Relaxed structures: InGaSTe

Films of InGaSTe with (100) faces were cut to different thicknesses. Each has the bulk's composition, and bare surfaces. Indices refer to the conventional cell of the ordered crystal (Pmn21). The in-plane lattice was held at the bulk's, and all atoms relaxed.

The (100) surface of InGaSTe (Pmn21), 4.1 Å film, relaxed in PBEsol (VASP):
8
Lattice="10.6451 0 0 0 4.619 0 0 0 15.0382" pbc="T T F"
Te 5.756 2.309 5.913
S 10.099 2.309 6.203
Ga 6.672 0 7.152
In 9.303 0 7.21
In 1.343 2.309 7.828
Ga 3.973 2.309 7.886
S 0.546 0 8.835
Te 4.889 0 9.126

The (100) surface of InGaSTe (Pmn21), 6.1 Å film, relaxed in PBEsol (VASP):
12
Lattice="10.6451 0 0 0 4.619 0 0 0 17.0765" pbc="T T F"
Te 6.409 2.165 6.28
S 9.631 2.68 6.441
Ga 3.944 2.062 6.891
In 1.282 2.239 6.865
S 1.019 0.15 8.538
Ga 6.895 0.778 8.538
In 9.166 4.023 8.538
Te 4.322 4.472 8.538
Ga 3.944 2.062 10.185
In 1.282 2.239 10.212
S 9.631 2.68 10.636
Te 6.409 2.165 10.797

The (100) surface of InGaSTe (Pmn21), 8.2 Å film, relaxed in PBEsol (VASP):
16
Lattice="10.6451 0 0 0 4.619 0 0 0 19.1147" pbc="T T F"
Te 4.548 2.309 5.785
S 8.911 2.309 5.978
In 8.047 0 6.928
Ga 5.435 0 7.038
In 0.165 2.309 7.656
Ga 2.789 2.309 7.78
S 9.956 0 8.529
Te 3.708 0 9.094
Te 6.937 2.309 10.021
S 0.689 2.309 10.586
Ga 7.856 0 11.334
In 10.48 0 11.459
Ga 5.211 2.309 12.077
In 2.598 2.309 12.187
S 1.734 0 13.136
Te 6.097 0 13.33
